Crystal record: Mg3SeTe2 (C222)

This crystal was derived from Zn3SeTe2 (C2; itself made from ZnTe by substitution) by replacing Zn by Mg.

We optimised the atoms and lattice with plane-wave r2SCAN in VASP, keeping the symmetry. We then ran TPSS (VASP) on the result. For comparison we relaxed it with PBE (GPAW) and the machine-learned potential PET-OMat-S.

Computing times, on virtual CPUs of a shared server
Method | k-points | One run
r2SCAN (VASP) | 10×10×4 | not given
r2SCAN (GPAW) | 10×10×4 | 5.2 min on 8 CPUs
PBE (GPAW) | 10×10×4 | 4.5 min on 2 CPUs
TPSS (VASP) | 10×10×4 | not given
HSE06@PBE (GPAW) | 6×6×2 | 4.2 min on 2 CPUs
PET-OMat-S | n/a | under 1 s on 1 CPU
One run is the wall time to compute the 6-atom cell from scratch, at fixed geometry with those k-points, plus any analysis of its bands, orbitals and charges, which differs between methods.

Spin-orbit coupling is left out of the properties listed below, though the crystal holds Te.

The crystal is orthorhombic (C222). Its primitive cell in extended XYZ format, in Å:
6
Lattice="3.6743 -2.1988 0 3.6743 2.1988 0 0 0 10.2645" pbc="T T T"
Mg 1.837 1.099 8.69
Mg 3.674 0 5.132
Mg 1.837 -1.099 1.574
Se 3.674 0 0
Te 1.837 1.099 3.335
Te 1.837 -1.099 6.93

Property | r2SCAN | PBE | PET-OMat-S | TPSS
Band gap (eV) | 1.84 | 1.18 | n/a | 1.39
Formation energy (eV/atom) | −1.068 | −0.891 | −0.895 | n/a
Volume per atom (Å³) | 27.64 | 28.07 | 28.12 | n/a
Bulk modulus (GPa) | n/a | n/a | 42 | n/a
Harmonic-mean electron mass (m_e) | 0.187 | 0.148 | n/a | n/a
Harmonic-mean hole mass (m_e) | 0.54 | 0.52 | n/a | n/a

In r2SCAN the gap is direct; the valence edge is mainly Te p; the conduction edge is mainly Mg s, Se s and Te s.

At 0 K, PET-OMat-S finds no imaginary vibration in a supercell of 24 atoms.